Crystal record: LaCuCr3O8 (P3m1)

The starting structure is that of LiYMo3O8 (P3m1), with Mo replaced by Cr, Li replaced by Cu, and Y replaced by La.

VASP relaxed the atoms and the lattice in PBE+U, with PBE PAW potentials (O, Cr_pv, Cu, La), a 520 eV cutoff, Gaussian smearing of 0.05 eV, U = 3.7 eV on Cr d and 5×5×4 k-points along the computed cell's own vectors. r2SCAN was run once at that geometry, with no U, from the same starting spins. Its potential for Cr has the 3p shell in the core. The spins are collinear and spin–orbit coupling is left out, so no moment has an orbital part. An atom's moment is the part within a sphere round it, so the atoms' moments needn't add up to the cell's. In a test, such moments on V to Ni lay typically 0.2 to 0.4 μB from measured ordered moments. In a test, a search of spin orders like the one below ended with antiparallel spins for three in four known antiferromagnets, and with parallel ones for seven in eight ferromagnets.

Computing times, on virtual CPUs of a shared Intel Xeon server
Method | k-points | Work | Runs | Total CPU time
PBE+U (VASP) | 5×5×4 | 1 cell of 13 atoms, relaxed | 7 | 4.1 h
r2SCAN (VASP) | 5×5×4 | 1 cell of 13 atoms, fixed geometry | 1 | 22 min
A total includes any relaxation, mostly from another method's geometry, and further runs for band edges, spin states, other properties or references, whose cells and meshes can differ.

A machine-learned potential finds that the relaxed structure, once disturbed, distorts and gains about 7 meV per atom or more. In a metal, r2SCAN tends to overstate moments. The PBE+U formation energy is against the pure elements, each relaxed by the same method but with no U on Cr. It includes the fitted corrections of Wang et al. (2021) that the Materials Project uses: −0.687 eV for each O and −1.999 eV for each Cr. In a test on known compounds, such values lay typically 0.05 eV per atom from measured enthalpies, and over 0.18 in one case of ten. It doesn't show whether the crystal is stable against other compounds.

The crystal is trigonal, P3m1 (No. 156), with a = 5.993 Å, c = 5.255 Å. These and the sites are of the conventional cell, and the computed one has 13 atoms.

Element | Site | Position | Spin moment in PBE+U (μB) | Spin moment in r2SCAN (μB)
O | 1a | 0, 0, 0.0505 | −0.07 | −0.05
O | 3d | 0.0197, 0.5098, 0.0616 | −0.20 | −0.13
O | 1b | 1/3, 2/3, 0.4436 | −0.06 | −0.01
O | 3d | 0.2997, 0.1498, 0.4606 | −0.20 | −0.17
Cr | 3d | 0.1717, 0.3433, 0.2462 | 2.63 | 2.48
Cu | 1a | 0, 0, 0.6964 | −0.54 | −0.55
La | 1c | 2/3, 1/3, 0.7564 | 0.01 | 0.02

Net spin moment of the 13-atom cell: PBE+U gives 6.00 μB, r2SCAN gives 6.01 μB
Formation energy: PBE+U gives −2.240 eV/atom
Volume: PBE+U gives 12.57 Å³ per atom

In PBE+U the state given has antiparallel spins that don't cancel, and no gap or one of under 0.1 eV. Its spins started with sizes of 4 μB on Cr and 1 μB on Cu. The crystal was first relaxed from a start with parallel spins, and two other patterns of signs were then tried at that geometry. The first state is the one given. The nearest other had antiparallel spins that cancel, and lay 46 meV per atom of Cr or Cu above it. An order that wasn't tried may lie lower. The relaxation kept the symmetry of the atoms and their starting spins. Any distortions of under 0.02 Å were then averaged out.